Relaxed structures: AlVO4

Superlattices of AlVO4 and AlSbO4 were built with (0001) interfaces. Each has n planes of V and then n of Sb, and n was varied. Each stands free: its atoms and lattice relaxed, so the two kinds of layer share one in-plane lattice. The two pure crystals are given unstrained, in the same structure.

Al2VSbO8 (P3m1), 2 + 2 superlattice, unstable to distortion according to a learned potential, relaxed in PBE (VASP):
{"group": "P3m1", "cell": {"a": 5.785, "c": 18.848}, "sites": [["Al", "1a", 0, 0, 0.271], ["Al", "1a", 0, 0, 0.79], ["Al", "1c", "2/3", "1/3", 0.0303], ["Al", "1c", "2/3", "1/3", 0.5307], ["O", "1a", 0, 0, 0.3638], ["O", "1a", 0, 0, 0.8836], ["O", "1c", "2/3", "1/3", 0.1239], ["O", "1c", "2/3", "1/3", 0.6234], ["O", "3d", 0.3227, 0.1613, 0.7579], ["O", "3d", 0.3279, 0.1639, 0.0023], ["O", "3d", 0.3388, 0.1694, 0.2427], ["O", "3d", 0.3441, 0.172, 0.4983], ["Sb", "1a", 0, 0, 0.4626], ["Sb", "1c", "2/3", "1/3", 0.7222], ["V", "1a", 0, 0, 0.9741], ["V", "1c", "2/3", "1/3", 0.2144]]}
